C18H15IF3NO (P1)

This crystal was derived from C18H15BrF3NO (P1) by replacing Br by I. The last r2SCAN+D3(BJ) run on this cell left a force of 0.09 eV/Å, so it isn't at rest in the electronic state that this run found.

r2SCAN+D3(BJ): meta-GGA DFT (our DFT code), gave the structure
HSE06+D3(BJ): hybrid DFT (VASP), at the r2SCAN+D3(BJ) geometry

Computing times, on virtual CPUs of a shared Intel Xeon server
Method | k-points | One run
r2SCAN+D3(BJ) (our DFT code) | 4×3×2 | 2.4 min on 1 CPU
r2SCAN+D3(BJ) (VASP) | 4×3×2 | not given
r2SCAN+rVV10 (VASP) | 4×3×2 | not given
TASK (VASP) | 4×3×2 | not given
DD-RSH-CAM (our DFT code) | 3×2×1 | 2.7 min on 1 CPU
HSE06+D3(BJ) (VASP) | 3×2×2 | not given
One run is the wall time to compute the 39-atom cell from scratch, at fixed geometry with those k-points, plus any analysis of its bands, orbitals and charges, which differs between methods. One run of DD-RSH-CAM (our DFT code) leaves out the run for its permittivity. Semilocal runs correct the energies, forces and stresses of HSE06+D3(BJ) (VASP) for a coarse k-mesh, and a single run's time leaves them out.

Spin-orbit coupling is left out of the properties listed below, though the crystal holds I. The formation energy's elemental references include diamond-cubic C and the I2 molecule. The HSE06+D3(BJ) k-mesh is coarse, which can put its gap about 0.05 eV off.

The crystal is triclinic (P1). Its primitive cell in POSCAR format:
C18H15IF3NO
1.0
4.9061 0.0003 -0.0298
-0.1457 8.4154 0.1614
-2.2141 -1.8977 9.9363
H C N O F I
15 18 1 1 3 1
Direct
0.3528 0.1547 0.6056
0.5096 0.2803 0.8062
0.8096 0.1798 0.8669
0.1132 0.4115 0.858
0.9393 0.677 0.8329
0.4367 0.4656 0.654
0.2607 0.3305 0.0711
0.2897 0.3967 0.3136
0.9535 0.5798 0.3999
0.5886 0.6921 0.2401
0.5603 0.6256 0.9969
0.1573 0.9415 0.4215
0.0704 0.8631 0.1759
0.7599 0.1832 0.1713
0.8457 0.2593 0.4158
0.7714 0.2106 0.6658
0.7309 0.2706 0.8057
0.8975 0.4303 0.8678
0.8063 0.5674 0.7964
0.5844 0.5679 0.6963
0.5229 0.7105 0.629
0.9078 0.4727 0.0169
0.1111 0.4086 0.1078
0.1276 0.4463 0.2448
0.9403 0.5488 0.2931
0.7362 0.6127 0.2034
0.7195 0.5744 0.0661
0.5071 0.1055 0.4349
0.2903 0.9933 0.3665
0.2402 0.9496 0.2281
0.41 0.0185 0.1587
0.6288 0.1288 0.2255
0.6779 0.172 0.3638
0.5343 0.1555 0.5734
0.0056 0.2132 0.6406
0.5352 0.6775 0.498
0.6981 0.8396 0.6854
0.2593 0.7584 0.6292
0.3303 0.9592 0.9485

Method | Band gap (eV) | Formation energy (eV/atom) | Volume per atom (Å³)
r2SCAN+D3(BJ) | 3.65 | −0.293 | 10.54
HSE06+D3(BJ) | 4.45 | n/a | n/a

In r2SCAN+D3(BJ) the gap is direct; the valence edge is mainly C p and I p; the conduction edge is mainly C p. The hybrid DD-RSH-CAM in our DFT code disagrees on the band gap, giving 6.17 eV.

At 0 K, rVV10 in our DFT code finds no imaginary vibration at the zone centre.